Relaxed structures: MgCdZn3Te5

Films of MgCdZn3Te5 with (11-20) faces were cut to different thicknesses. Each has the bulk's composition, and bare surfaces. Indices refer to the conventional cell of the ordered crystal (R3m). The in-plane lattice was held at the bulk's, and all atoms relaxed.

MgCdZn3Te5 (R3m), relaxed in r2SCAN (VASP):
{"group": "R3m", "cell": {"a": 4.426, "c": 54.611}, "sites": [["Cd", "3a", 0, 0, 0.5014], ["Mg", "3a", 0, 0, 0.6994], ["Te", "3a", 0, 0, 0.1478], ["Te", "3a", 0, 0, 0.3474], ["Te", "3a", 0, 0, 0.5532], ["Te", "3a", 0, 0, 0.7506], ["Te", "3a", 0, 0, 0.9503], ["Zn", "3a", 0, 0, 0.0995], ["Zn", "3a", 0, 0, 0.2988], ["Zn", "3a", 0, 0, 0.9018]]}

The (11-20) surface of MgCdZn3Te5 (R3m), 4.4 Å film, relaxed in r2SCAN (VASP):
20
Lattice="18.3844 -0.0012 0 -1.0646 7.5903 0 0 0 15.1966" pbc="T T F"
Te 10.042 2.444 6.108
Te 17.562 1.088 6.181
Te 2.289 4.082 6.378
Te 13.114 5.43 6.364
Te 5.481 6.951 6.356
Zn 1.454 1.772 7.227
Zn 12.29 3.098 7.219
Cd 9.069 0.115 7.293
Zn 4.631 4.689 7.317
Mg 15.531 6.378 7.315
Zn 5.163 0.894 7.88
Mg 16.064 2.583 7.882
Cd 8.537 3.91 7.904
Zn 0.921 5.567 7.969
Zn 11.757 6.894 7.978
Te 2.821 0.286 8.819
Te 13.646 1.635 8.833
Te 6.013 3.156 8.841
Te 17.03 4.883 9.016
Te 9.509 6.239 9.089

The (11-20) surface of MgCdZn3Te5 (R3m), 4.4 Å film, relaxed in PBEsol (VASP):
20
Lattice="18.259 -0.0001 0 -1.0569 7.5352 0 0 0 15.1966" pbc="T T F"
Te 9.977 2.417 6.125
Te 17.443 1.11 6.152
Te 2.266 4.066 6.371
Te 13.044 5.343 6.353
Te 5.445 6.903 6.352
Zn 1.434 1.774 7.238
Zn 12.219 3.037 7.242
Cd 9.004 0.104 7.295
Zn 4.598 4.653 7.317
Mg 15.409 6.383 7.356
Mg 15.937 2.615 7.841
Zn 5.127 0.886 7.88
Cd 8.476 3.872 7.902
Zn 0.905 5.542 7.959
Zn 11.691 6.805 7.954
Te 2.795 0.299 8.826
Te 13.572 1.576 8.844
Te 5.973 3.135 8.845
Te 16.915 4.877 9.045
Te 9.448 6.185 9.072

The (11-20) surface of MgCdZn3Te5 (R3m), 6.6 Å film, relaxed in r2SCAN (VASP):
30
Lattice="18.3844 -0.0012 0 -1.0646 7.5903 0 0 0 17.3933" pbc="T T F"
Te 9.861 2.701 6.163
Te 17.437 1.202 6.251
Te 2.199 4.132 6.405
Te 12.955 5.658 6.378
Te 5.262 7.119 6.387
Mg 15.589 6.249 6.832
Cd 8.986 0.168 6.866
Zn 1.465 1.72 7.017
Zn 12.25 3.234 6.983
Zn 4.632 4.698 7.065
Te 2.802 0.224 8.697
Zn 5.471 0.534 8.697
Te 13.597 1.763 8.697
Mg 16.42 2.124 8.697
Te 6.015 3.194 8.697
Cd 8.885 3.563 8.697
Te 17.021 4.844 8.697
Zn 1.305 5.136 8.697
Te 9.466 6.337 8.697
Zn 12.133 6.661 8.697
Zn 4.632 4.698 10.328
Zn 1.465 1.72 10.377
Zn 12.25 3.234 10.411
Cd 8.986 0.168 10.527
Mg 15.589 6.249 10.561
Te 2.199 4.132 10.989
Te 12.955 5.658 11.015
Te 5.262 7.119 11.006
Te 17.437 1.202 11.143
Te 9.861 2.701 11.23

The (11-20) surface of MgCdZn3Te5 (R3m), 6.6 Å film, relaxed in PBEsol (VASP):
30
Lattice="18.259 -0.0001 0 -1.0569 7.5352 0 0 0 17.3933" pbc="T T F"
Te 17.32 1.21 6.234
Te 9.792 2.679 6.182
Te 2.188 4.113 6.412
Te 12.835 5.611 6.385
Te 5.219 7.087 6.394
Cd 8.915 0.173 6.899
Mg 15.467 6.211 6.855
Zn 1.452 1.714 7.038
Zn 12.172 3.193 7.014
Zn 4.611 4.678 7.085
Te 2.793 0.219 8.697
Zn 5.443 0.541 8.697
Te 13.519 1.721 8.697
Mg 16.335 2.089 8.697
Te 5.99 3.172 8.697
Cd 8.832 3.521 8.697
Te 16.926 4.805 8.697
Zn 1.312 5.099 8.697
Te 9.392 6.276 8.697
Zn 12.037 6.595 8.697
Zn 4.611 4.678 10.308
Zn 1.452 1.714 10.356
Zn 12.172 3.193 10.379
Cd 8.915 0.173 10.494
Mg 15.467 6.211 10.538
Te 2.188 4.113 10.981
Te 12.835 5.611 11.009
Te 5.219 7.087 10.999
Te 17.32 1.21 11.16
Te 9.792 2.679 11.211

The (11-20) surface of MgCdZn3Te5 (R3m), 8.8 Å film, relaxed in r2SCAN (VASP):
40
Lattice="18.3844 -0.0012 0 -1.0646 7.5903 0 0 0 19.5899" pbc="T T F"
Te 9.898 2.647 6.031
Te 17.471 1.175 6.143
Te 2.158 4.166 6.412
Te 12.935 5.638 6.377
Te 5.266 7.134 6.378
Cd 8.963 0.215 6.988
Mg 15.522 6.321 6.979
Zn 1.419 1.769 7.096
Zn 12.207 3.229 7.05
Zn 4.559 4.761 7.16
Cd 8.769 3.636 8.403
Mg 16.364 2.197 8.456
Zn 5.431 0.64 8.587
Zn 1.221 5.251 8.614
Zn 12.055 6.718 8.597
Te 13.582 1.786 8.734
Te 2.778 0.299 8.764
Te 5.946 3.272 8.771
Te 16.961 4.884 8.798
Te 9.417 6.355 8.795
Te 17.493 1.089 10.792
Te 9.95 2.56 10.795
Te 2.246 4.095 10.826
Te 5.414 7.067 10.819
Te 13.05 5.581 10.856
Zn 1.753 1.455 10.976
Zn 12.587 2.923 10.993
Zn 4.899 4.435 11.003
Mg 15.832 5.992 11.134
Cd 8.236 7.431 11.187
Zn 5.092 0.966 12.43
Zn 0.887 5.564 12.494
Zn 11.675 7.025 12.54
Mg 16.054 2.526 12.611
Cd 8.43 4.01 12.602
Te 2.69 0.371 13.178
Te 13.467 1.843 13.213
Te 5.798 3.339 13.212
Te 16.939 4.971 13.447
Te 9.366 6.442 13.559

The (11-20) surface of MgCdZn3Te5 (R3m), 8.8 Å film, relaxed in PBEsol (VASP):
40
Lattice="18.259 -0.0001 0 -1.0569 7.5352 0 0 0 19.5899" pbc="T T F"
Te 9.816 2.64 6.047
Te 17.37 1.173 6.119
Te 2.153 4.132 6.42
Te 12.82 5.611 6.389
Te 5.234 7.089 6.385
Cd 8.896 0.231 7.019
Mg 15.401 6.297 7.034
Zn 1.422 1.747 7.115
Zn 12.11 3.214 7.077
Zn 4.545 4.727 7.18
Mg 16.257 2.179 8.431
Cd 8.702 3.614 8.407
Zn 5.404 0.622 8.596
Zn 1.231 5.188 8.625
Zn 11.951 6.672 8.607
Te 13.478 1.772 8.748
Te 2.774 0.277 8.771
Te 5.914 3.237 8.785
Te 16.864 4.848 8.827
Te 9.337 6.313 8.813
Te 17.392 1.081 10.763
Te 9.866 2.545 10.777
Te 2.245 4.045 10.819
Te 12.95 5.54 10.842
Te 5.385 7.005 10.805
Zn 1.759 1.42 10.965
Zn 12.48 2.905 10.983
Zn 4.875 4.389 10.994
Mg 15.728 5.947 11.159
Cd 8.174 7.382 11.183
Zn 5.073 0.959 12.41
Zn 0.893 5.514 12.475
Zn 11.582 6.981 12.513
Mg 15.93 2.529 12.556
Cd 8.368 3.998 12.571
Te 2.682 0.365 13.17
Te 13.349 1.844 13.201
Te 5.763 3.321 13.205
Te 16.842 4.941 13.471
Te 9.287 6.408 13.543
